Relaxed structures: Mg4SnGeSi2N8

One point defect at a time was put into Mg4SnGeSi2N8: Si vacancy (site 1 of 2); Ge-on-Si antisite (site 1 of 2); Mg-on-Si antisite (site 2 of 2). The perfect cell has 32 atoms. Its lattice was held, and the atoms relaxed.

A neutral Si vacancy (site 1 of 2) in Mg4SnGeSi2N8 (P1), 32-atom cell, spin-polarized, relaxed in PBEsol:
31
Lattice="-5.1578 -5.4913 -0.0052 5.1632 -5.4964 0.0122 -5.1493 -0.0017 6.5981" pbc="T T T"
N -0.577 -1.103 0.66
Sn -2.518 -6.466 0.838
Mg 0 -4.419 0.766
Mg -0.012 -10.069 0.884
N -0.471 -6.385 0.905
Sn 2.505 -6.445 0.86
N -3.1 -4.499 1.029
N 2.083 -4.446 0.991
Si -2.594 -9.21 2.503
N -3.118 -7.553 2.47
Mg -5.189 -7.402 2.519
Si -2.581 -3.723 2.511
N -3.086 -2.058 2.503
N -0.837 -9.299 2.614
Mg 0.004 -7.412 2.593
N -0.824 -3.851 2.609
N -3.301 -10.001 3.892
N -3.289 -4.422 3.946
Mg -2.685 -6.385 4.081
N -5.721 -6.179 4.072
Ge 0.006 -4.612 4.086
Ge -5.15 -4.451 4.133
Mg -2.59 -0.932 4.13
N -0.554 -6.391 4.331
N -5.708 -3.447 5.611
N -5.673 -9.335 5.661
Mg -7.886 -3.683 5.724
Mg -2.572 -3.613 5.726
N -3.334 -7.257 5.754
Si -5.161 -1.771 5.751
N -3.404 -1.736 5.788

A neutral Ge-on-Si antisite (site 1 of 2) in Mg4SnGeSi2N8 (P1), 32-atom cell, relaxed in PBEsol:
32
Lattice="-5.1578 -5.4913 -0.0052 5.1632 -5.4964 0.0122 -5.1493 -0.0017 6.5981" pbc="T T T"
N -0.551 -6.517 0.727
N -0.516 -1.086 0.651
Mg -0.038 -10.028 0.826
Mg -0.043 -4.496 0.824
Sn -2.608 -6.451 0.858
Sn 2.591 -6.453 0.861
N -3.103 -4.465 1
N 2.056 -4.478 1.018
Si -2.595 -9.21 2.517
N -3.123 -7.549 2.498
Mg -5.205 -7.386 2.526
Mg -0.032 -7.388 2.547
Si -2.592 -3.719 2.511
N -3.11 -2.056 2.482
N -0.838 -9.314 2.614
N -0.837 -3.835 2.631
N -3.303 -9.962 3.933
N -3.305 -4.477 3.918
Mg -2.578 -6.405 4.101
Ge -0.008 -4.556 4.133
Ge -5.17 -4.515 4.109
Mg -2.634 -0.912 4.103
N -5.722 -6.296 4.249
N -0.498 -6.359 4.331
N -5.702 -9.071 5.638
N -5.644 -3.482 5.617
Ge -5.144 -7.282 5.732
Mg -2.646 -3.654 5.73
Mg -7.754 -3.648 5.718
Si -5.123 -1.787 5.734
N -3.307 -7.245 5.766
N -3.383 -1.75 5.775

A neutral Mg-on-Si antisite (site 2 of 2) in Mg4SnGeSi2N8 (P1), 32-atom cell, spin-polarized, relaxed in PBEsol:
32
Lattice="-5.1578 -5.4913 -0.0052 5.1632 -5.4964 0.0122 -5.1493 -0.0017 6.5981" pbc="T T T"
N -0.537 -1.084 0.633
N -0.54 -6.571 0.656
Mg -0.024 -10.017 0.774
Sn 2.569 -6.493 0.81
Sn -2.597 -6.433 0.835
N 1.974 -4.587 0.775
Mg -0.069 -4.522 0.799
N -3.068 -4.435 0.994
Mg -2.624 -9.243 2.497
Mg -5.244 -7.362 2.534
Mg -0.011 -7.355 2.545
N -3.202 -7.34 2.505
Si -2.576 -3.715 2.517
N -3.065 -2.04 2.49
N -0.596 -9.328 2.602
N -0.817 -3.847 2.634
N -3.248 -4.465 3.942
Mg -2.608 -6.402 4.148
Ge -5.112 -4.538 4.136
Mg -2.578 -0.932 4.126
N -3.381 -10.076 4.151
Ge -0.046 -4.541 4.19
N -0.546 -6.355 4.349
N -5.67 -6.324 4.353
N -5.722 -8.951 5.639
N -5.654 -3.476 5.605
Si -5.15 -7.284 5.745
Mg -7.743 -3.655 5.736
Mg -2.629 -3.621 5.704
Si -5.136 -1.785 5.729
N -3.415 -7.31 5.756
N -3.403 -1.744 5.769
